Computed properties of Ba2TlO3F (P4/nmm)

This crystal was derived from Ba2InO3F (P4/nmm) by replacing In by Tl.

How was it computed?
Structure relaxed by HSE06 in the program VASP. Relaxed separately: r2SCAN (VASP) and the machine-learned potential SevenNet-l3i5.

Computing times, on virtual CPUs of a shared Intel Xeon server
Method | k-points | One run
HSE06 (VASP) | 3×3×1 | 3.4 min on 6 CPUs
r2SCAN (VASP) | 6×6×2 | 2.9 min on 8 CPUs
LAK (VASP) | 6×6×2 | 20 min on 2 CPUs
PBE0 (VASP) | 4×4×1 | 3.1 min on 16 CPUs
SevenNet-l3i5 | n/a | under 1 s on 1 CPU
One run is the wall time to compute the 14-atom cell from scratch, at fixed geometry with those k-points, plus any analysis of its bands, orbitals and charges, which differs between methods. Semilocal runs correct the energies, forces and stresses of HSE06 (VASP) for a coarse k-mesh, and a single run's time leaves them out.

Spin-orbit coupling is left out of the properties listed below, though the crystal holds Tl. The HSE06 k-mesh is coarse, which can put its gap about 0.1 eV off.

Where are the atoms?
The crystal is tetragonal (P4/nmm). Its primitive cell in extended XYZ format, in Å:
14
Lattice="4.2758 0 0 0 4.2758 0 0 0 14.0416" pbc="T T T"
O 2.138 0 12.987
O 0 2.138 1.054
O 0 0 3.655
O 2.138 2.138 10.387
O 2.138 2.138 3.655
O 0 0 10.387
F 2.138 0 7.954
F 0 2.138 6.088
Tl 2.138 0 10.801
Tl 0 2.138 3.241
Ba 2.138 0 1.435
Ba 0 2.138 12.606
Ba 2.138 0 5.331
Ba 0 2.138 8.71

Tl has 5 O at 2.18 to 2.19 Å.

What does the calculation predict?
Band gap (eV): HSE06 gives 1.16, r2SCAN gives 0.47
Formation energy (eV/atom): HSE06 gives −2.264, r2SCAN gives −2.449, SevenNet-l3i5 gives −2.205
Volume per atom (Å³): HSE06 gives 18.34, r2SCAN gives 18.42, SevenNet-l3i5 gives 19.15
Harmonic-mean electron mass (m_e): r2SCAN gives 0.320
Harmonic-mean hole mass (m_e): r2SCAN gives 0.78

In HSE06 the gap is indirect. PBE0 typically makes a semiconductor's gap 0.5 eV too wide. The hybrid PBE0 in the program VASP disagrees on the band gap, giving 1.82 eV. Local-orbital BLYP+D3 in the program SIESTA disagrees on the band gap, giving 0.13 eV.

What is known of its stability?
At 0 K, SevenNet-l3i5 finds it unstable, with imaginary vibration at the zone centre (down to 43i cm⁻¹).